Crystal record: Ti2CrPt9 (P4/mmm)

The starting structure is a calculated one from the Alexandria database (agm005834144).

VASP relaxed the cell in PBEsol, with PBE PAW potentials (Ti_sv, Cr_pv, Pt), a 500 eV cutoff, Gaussian smearing of 0.1 eV. That geometry also served for r2SCAN (VASP). A copy was also relaxed with the machine-learned potential MACE-MPA-0.

Computing times, on virtual CPUs of a shared Intel Xeon server
Method | k-points | One run
PBEsol (VASP) | 9×9×3 | not given
r2SCAN (VASP) | 9×9×3 | not given
TM (VASP) | 9×9×3 | not given
MACE-MPA-0 | n/a | under 1 s on 1 CPU
PBEsol+DMFT (w2dynamics) | 10×10×4 | 17 min on 8 CPUs
One run is the wall time to compute the 12-atom cell from scratch, at fixed geometry with those k-points, plus any analysis of its bands, orbitals and charges, which differs between methods. DMFT's k-points and times are for primitive cells, which can have fewer atoms, and one run covers its bands and all the iterations of its loop.

The density of states is a broadened average over interpolated bands, and can be 20% or more from the value at the Fermi level itself. The spins were started parallel, and another order may lie lower.

Property | PBEsol | MACE-MPA-0 | r2SCAN
Formation energy (eV/atom) | −0.674 | −0.672 | n/a
Spin moment per atom (μB) | 0.26 | n/a | 0.28
Volume per atom (Å³) | 14.69 | 15.32 | n/a
Bulk modulus (GPa) | n/a | 244 | n/a
Density of states within 0.4 eV of E_F (states/eV per atom) | 0.71 | n/a | 0.63

It has no band gap in PBEsol, and the states at the Fermi level are mainly Pt d and Cr d. Dynamical mean-field theory (PBEsol+DMFT in w2dynamics; U = 4.5 eV and J = 0.7 eV on Cr d; U = 3.7 eV and J = 0.57 eV on Ti d) describes the paramagnet at 600 K. Such results depend on U and J. The paramagnet is a metal whose carriers scatter strongly off the large moments of Cr, so no mass enhancement is given. It has unscreened d moments of up to 3.9 μB.

At 0 K, MACE-MPA-0 finds no imaginary vibration in a supercell of 48 atoms.

data_Ti2CrPt9
_symmetry_space_group_name_H-M 'P4/mmm'
_symmetry_Int_Tables_number 123
_cell_length_a 3.887
_cell_length_b 3.887
_cell_length_c 11.668
_cell_angle_alpha 90
_cell_angle_beta 90
_cell_angle_gamma 90
loop_
_atom_site_label
_atom_site_fract_x
_atom_site_fract_y
_atom_site_fract_z
Ti1 0 0 0.3295
Cr1 0 0 0
Pt1 0.5 0.5 0
Pt2 0 0.5 0.5
Pt3 0.5 0.5 0.334
Pt4 0 0.5 0.1685